Crystal record: Au2HgGeS2Te2 (Fmm2)

This crystal was derived from Cu2HgGeS2Te2 (Fmm2) by replacing Cu by Au.

How was it computed?
Our DFT code relaxed the cell in r2SCAN, with our DFT code's soft PAW datasets, plane waves to 500 eV, Gaussian smearing of 0.1 eV. A copy was also relaxed with the hybrid HSE06 (our DFT code), PBEsol (our DFT code) and the machine-learned potential MACE-MPA-0.

Computing times, on virtual CPUs of a shared AMD EPYC server
Method | k-points | One run
r2SCAN (our DFT code) | 6×6×6 | 91 s on 1 CPU
PBEsol (our DFT code) | 6×6×6 | 73 s on 1 CPU
r2SCAN-L (VASP) | 6×6×6 | not given
r2SCAN+rVV10 (VASP) | 6×6×6 | not given
HSE06 (our DFT code) | 6×6×6 | 86 s on 8 CPUs
MACE-MPA-0 | n/a | under 1 s on 1 CPU
One run is the wall time to compute the 8-atom cell from scratch, at fixed geometry with those k-points, plus any analysis of its bands, orbitals and charges, which differs between methods.

A machine-learned potential finds that this structure, once disturbed, distorts and gains at least 53 meV per atom. Spin-orbit coupling is left out of the properties listed below, though the crystal holds Hg and Te. The formation energy's elemental references include the S8 molecule. The density of states is a broadened average over interpolated bands, and can be 20% or more from the value at the Fermi level itself.

What does the calculation predict?
Property | r2SCAN | HSE06 | PBEsol | MACE-MPA-0
Band gap (eV) | 0.05 | 0.27 | 0.00 | n/a
Formation energy (eV/atom) | −0.075 | −0.099 | −0.039 | −0.079
Volume per atom (Å³) | 27.13 | 27.20 | 26.39 | 28.37
Density of states at E_F (states/eV per atom) | n/a | n/a | 0.14 | n/a
Highest phonon at Γ (cm⁻¹) | 323 | 344 | 302 | 283

The r2SCAN gap is so narrow that the bands may be crossed or inverted.

What is known of its stability?
At 0 K, r2SCAN finds it unstable, with imaginary vibration at the zone centre (down to 32i cm⁻¹).

Where are the atoms?
data_Au2HgGeS2Te2
_symmetry_space_group_name_H-M 'Fmm2'
_symmetry_Int_Tables_number 42
_cell_length_a 8.474
_cell_length_b 8.749
_cell_length_c 11.71
_cell_angle_alpha 90
_cell_angle_beta 90
_cell_angle_gamma 90
loop_
_atom_site_label
_atom_site_fract_x
_atom_site_fract_y
_atom_site_fract_z
S1 0.2758 0 0.0971
Au1 0.25 0.25 0.0083
Ge1 0 0 0.7051
Te1 0 0.2742 0.3503
Hg1 0 0 0.2354